Relaxed structures: Zn3STe2

In Zn3STe2, every Zn atom was replaced by Cd or Hg. Each began in the structure of Zn3STe2, and the atoms and the lattice relaxed within its symmetry.

Zn3STe2 (P63mc), relaxed in PBEsol (our DFT code):
{"group": "P6_3mc", "cell": {"a": 4.123, "c": 20.317}, "sites": [["S", "2b", "1/3", "2/3", 0.1257], ["Te", "2b", "1/3", "2/3", 0.4623], ["Te", "2b", "1/3", "2/3", 0.7855], ["Zn", "2b", "1/3", "2/3", 0.0116], ["Zn", "2b", "1/3", "2/3", 0.3339], ["Zn", "2b", "1/3", "2/3", 0.656]]}

Zn3STe2 (P63mc), relaxed in LDA (VASP):
{"group": "P6_3mc", "cell": {"a": 4.083, "c": 20.136}, "sites": [["S", "2b", "1/3", "2/3", 0.1258], ["Te", "2b", "1/3", "2/3", 0.4622], ["Te", "2b", "1/3", "2/3", 0.7855], ["Zn", "2b", "1/3", "2/3", 0.0116], ["Zn", "2b", "1/3", "2/3", 0.3339], ["Zn", "2b", "1/3", "2/3", 0.656]]}

Zn3STe2 (P63mc), relaxed in r2SCAN+SOC (our DFT code):
{"group": "P6_3mc", "cell": {"a": 4.156, "c": 20.465}, "sites": [["S", "2b", "1/3", "2/3", 0.1255], ["Te", "2b", "1/3", "2/3", 0.4624], ["Te", "2b", "1/3", "2/3", 0.7857], ["Zn", "2b", "1/3", "2/3", 0.0115], ["Zn", "2b", "1/3", "2/3", 0.3338], ["Zn", "2b", "1/3", "2/3", 0.6562]]}

Cd3STe2 (P63mc), relaxed in r2SCAN (our DFT code):
{"group": "P6_3mc", "cell": {"a": 4.477, "c": 21.985}, "sites": [["Cd", "2b", "1/3", "2/3", 0.0111], ["Cd", "2b", "1/3", "2/3", 0.3337], ["Cd", "2b", "1/3", "2/3", 0.6558], ["S", "2b", "1/3", "2/3", 0.1268], ["Te", "2b", "1/3", "2/3", 0.4623], ["Te", "2b", "1/3", "2/3", 0.7852]]}

Cd3STe2 (P63mc), relaxed in PBEsol (our DFT code):
{"group": "P6_3mc", "cell": {"a": 4.43, "c": 21.774}, "sites": [["Cd", "2b", "1/3", "2/3", 0.0112], ["Cd", "2b", "1/3", "2/3", 0.3338], ["Cd", "2b", "1/3", "2/3", 0.6558], ["S", "2b", "1/3", "2/3", 0.127], ["Te", "2b", "1/3", "2/3", 0.4622], ["Te", "2b", "1/3", "2/3", 0.7851]]}

Cd3STe2 (P63mc), relaxed in LDA (VASP):
{"group": "P6_3mc", "cell": {"a": 4.388, "c": 21.583}, "sites": [["Cd", "2b", "1/3", "2/3", 0.0111], ["Cd", "2b", "1/3", "2/3", 0.3338], ["Cd", "2b", "1/3", "2/3", 0.6559], ["S", "2b", "1/3", "2/3", 0.127], ["Te", "2b", "1/3", "2/3", 0.4621], ["Te", "2b", "1/3", "2/3", 0.7851]]}

Cd3STe2 (P63mc), relaxed in r2SCAN+SOC (our DFT code):
{"group": "P6_3mc", "cell": {"a": 4.475, "c": 21.987}, "sites": [["Cd", "2b", "1/3", "2/3", 0.0112], ["Cd", "2b", "1/3", "2/3", 0.3337], ["Cd", "2b", "1/3", "2/3", 0.6558], ["S", "2b", "1/3", "2/3", 0.1268], ["Te", "2b", "1/3", "2/3", 0.4623], ["Te", "2b", "1/3", "2/3", 0.7852]]}

Hg3STe2 (P63mc), relaxed in PBEsol (our DFT code):
{"group": "P6_3mc", "cell": {"a": 4.453, "c": 21.92}, "sites": [["Hg", "2b", "1/3", "2/3", 0.0105], ["Hg", "2b", "1/3", "2/3", 0.3342], ["Hg", "2b", "1/3", "2/3", 0.6567], ["S", "2b", "1/3", "2/3", 0.1263], ["Te", "2b", "1/3", "2/3", 0.4617], ["Te", "2b", "1/3", "2/3", 0.7856]]}

Hg3STe2 (P63mc), relaxed in LDA (CP2K):
{"group": "P6_3mc", "cell": {"a": 4.421, "c": 21.805}, "sites": [["Hg", "2b", "1/3", "2/3", 0.0113], ["Hg", "2b", "1/3", "2/3", 0.3343], ["Hg", "2b", "1/3", "2/3", 0.6558], ["S", "2b", "1/3", "2/3", 0.1269], ["Te", "2b", "1/3", "2/3", 0.4617], ["Te", "2b", "1/3", "2/3", 0.7851]]}
